Relaxed structures: Fe13Ge3

In Fe13Ge3, one Fe atom in 26 (site 2 of 4) was replaced by W or Ir. All runs used one cell of 32 atoms, in which the atoms and the lattice relaxed.

W substituting for Fe (site 2 of 4) in Fe13Ge3 (Pm-3m), 1 in 26, spin-polarized, relaxed in r2SCAN:
{"group": "Fm-3m", "cell": {"a": 11.551}, "sites": [["Fe", "4a", 0, 0, 0], ["Fe", "8c", 0.25, 0.25, 0.25], ["Fe", "24e", 0, 0, 0.251], ["Fe", "32f", 0.1224, 0.1224, 0.1224], ["Fe", "32f", 0.1254, 0.1254, 0.3746], ["Ge", "24d", 0, 0.25, 0.25], ["W", "4b", 0, 0, 0.5]]}

W substituting for Fe (site 2 of 4) in Fe13Ge3 (Pm-3m), 1 in 26, spin-polarized, relaxed in PBEsol:
{"group": "Fm-3m", "cell": {"a": 11.283}, "sites": [["Fe", "4a", 0, 0, 0], ["Fe", "8c", 0.25, 0.25, 0.25], ["Fe", "24e", 0, 0, 0.2481], ["Fe", "32f", 0.1235, 0.1235, 0.1235], ["Fe", "32f", 0.1257, 0.1257, 0.3743], ["Ge", "24d", 0, 0.25, 0.25], ["W", "4b", 0, 0, 0.5]]}

Ir substituting for Fe (site 2 of 4) in Fe13Ge3 (Pm-3m), 1 in 26, spin-polarized, relaxed in r2SCAN:
{"group": "Fm-3m", "cell": {"a": 11.574}, "sites": [["Fe", "4a", 0, 0, 0], ["Fe", "8c", 0.25, 0.25, 0.25], ["Fe", "24e", 0, 0, 0.2505], ["Fe", "32f", 0.1225, 0.1225, 0.1225], ["Fe", "32f", 0.1255, 0.1255, 0.3745], ["Ge", "24d", 0, 0.25, 0.25], ["Ir", "4b", 0, 0, 0.5]]}

Ir substituting for Fe (site 2 of 4) in Fe13Ge3 (Pm-3m), 1 in 26, spin-polarized, relaxed in PBEsol:
{"group": "Fm-3m", "cell": {"a": 11.299}, "sites": [["Fe", "4a", 0, 0, 0], ["Fe", "8c", 0.25, 0.25, 0.25], ["Fe", "24e", 0, 0, 0.2498], ["Fe", "32f", 0.1236, 0.1236, 0.1236], ["Fe", "32f", 0.1266, 0.1266, 0.3734], ["Ge", "24d", 0, 0.25, 0.25], ["Ir", "4b", 0, 0, 0.5]]}
